Relaxed structures: HfTi2N2O

Films of HfTi2N2O with (110) faces were cut to different thicknesses. Each has the bulk's composition, and bare surfaces. The in-plane lattice was held at the bulk's, and all atoms relaxed.

The (110) surface of HfTi2N2O (I4mm), 4.3 Å film, relaxed in PBEsol (VASP):
12
Lattice="6.8462 0 0 -1.3756 4.1162 0 0 0 15.17" pbc="T T F"
N 0.032 0.011 6.348
O 1.363 2.744 6.402
N 4.075 1.362 6.52
Hf 3.503 3.459 6.515
Ti 1.944 0.65 6.684
Ti -0.664 2.066 6.663
Ti 0.024 0.008 8.507
Ti 1.257 2.708 8.486
Hf 4.191 1.401 8.655
N 3.387 3.42 8.65
O 2.051 0.686 8.768
N -0.656 2.069 8.822

The (110) surface of HfTi2N2O (I4mm), 6.5 Å film, relaxed in PBEsol (VASP):
18
Lattice="6.8462 0 0 -1.3756 4.1162 0 0 0 17.34" pbc="T T F"
N 0.045 0.015 6.429
N 4.077 1.363 6.379
O 1.352 2.74 6.452
Hf 3.495 3.456 6.572
Ti 1.966 0.657 6.71
Ti -0.674 2.063 6.708
O 2.007 0.671 8.67
Hf 4.115 1.375 8.67
N -0.652 2.07 8.67
Ti 1.351 2.739 8.67
N 3.42 3.431 8.67
Ti 5.469 4.116 8.67
Ti 1.966 0.657 10.63
Ti -0.674 2.063 10.632
Hf 3.495 3.456 10.768
N 0.045 0.015 10.911
O 1.352 2.74 10.888
N 4.077 1.363 10.961

The (110) surface of HfTi2N2O (I4mm), 8.7 Å film, relaxed in PBEsol (VASP):
24
Lattice="6.8462 0 0 -1.3756 4.1162 0 0 0 19.51" pbc="T T F"
N 0.031 0.01 6.415
N 4.083 1.365 6.411
O 1.358 2.742 6.382
Hf 3.488 3.454 6.533
Ti 1.947 0.651 6.695
Ti -0.646 2.072 6.673
Ti 1.261 2.709 8.522
Ti 0.028 0.009 8.648
N 3.377 3.417 8.621
Hf 4.168 1.393 8.681
N -0.653 2.07 8.716
O 2.064 0.69 8.775
O 1.376 2.748 10.735
N 0.034 0.012 10.794
Hf 3.48 3.451 10.829
N 4.065 1.359 10.889
Ti -0.659 2.068 10.862
Ti 1.949 0.651 10.988
Ti 0.041 0.014 12.837
Ti 1.259 2.709 12.815
Hf 4.176 1.396 12.977
O 2.046 0.684 13.128
N -0.657 2.069 13.095
N 3.395 3.423 13.099
